Crystal record: Cs2NaAsBrCl5 (I4mm)

This crystal was built from Cs2NaAsBr6 (Fm-3m) by replacing 83.3% of the Br by Cl in an ordered pattern.

Structure relaxed by HSE06 in our DFT code. Relaxed separately: r2SCAN (our DFT code) and the machine-learned potential MACE-MPA-0.

Computing times, on virtual CPUs of a shared AMD EPYC server
Method | k-points | One run
HSE06 (our DFT code) | 4×4×4 | 95 s on 2 CPUs
r2SCAN (our DFT code) | 4×4×4 | 39 s on 1 CPU
r2SCAN+D3(BJ) (GPAW) | 4×4×4 | not given
r2SCAN-L (VASP) | 4×4×4 | not given
MACE-MPA-0 | n/a | 1.1 s on 1 CPU
One run is the wall time to compute the 10-atom cell from scratch, at fixed geometry with those k-points, plus any analysis of its bands, orbitals and charges, which differs between methods.

The formation energy's elemental references include the Br2 molecule.

The crystal is tetragonal (I4mm). Its primitive cell in POSCAR format:
Cs2NaAsBrCl5
1.0
0 5.4466 5.3144
5.3144 0 5.3144
5.3144 5.4466 0
Na As Cl Br Cs
1 1 5 1 2
Direct
0.9886 0.0114 0.9886
0.5033 0.4967 0.5033
0.7382 0.2618 0.2681
0.2681 0.7319 0.7382
0.7346 0.2654 0.7346
0.2681 0.2618 0.7382
0.7382 0.7319 0.2681
0.262 0.738 0.262
0.2496 0.2504 0.2496
0.7496 0.7504 0.7496

Na has 1 Br at 2.98 and 5 Cl at 2.77 to 2.82 Å; As has 1 Br at 2.63 and 5 Cl at 2.50 to 2.52 Å.

At 0 K, HSE06 finds no imaginary vibration at the zone centre. Its HSE06 energy of mixing from Cs2NaAsBr6 and Cs2NaAsCl6 in the Fm-3m structure is +3 meV/atom.

Property | HSE06 | r2SCAN | MACE-MPA-0
Band gap (eV) | 3.77 | 3.22 | n/a
Formation energy (eV/atom) | −1.518 | −1.670 | −1.557
Volume per atom (Å³) | 30.77 | 30.07 | 31.46
Bulk modulus (GPa) | n/a | n/a | 17
Harmonic-mean electron mass (m_e) | n/a | 0.551 | n/a
Shear modulus (GPa) | n/a | n/a | 10

In HSE06 the gap is indirect.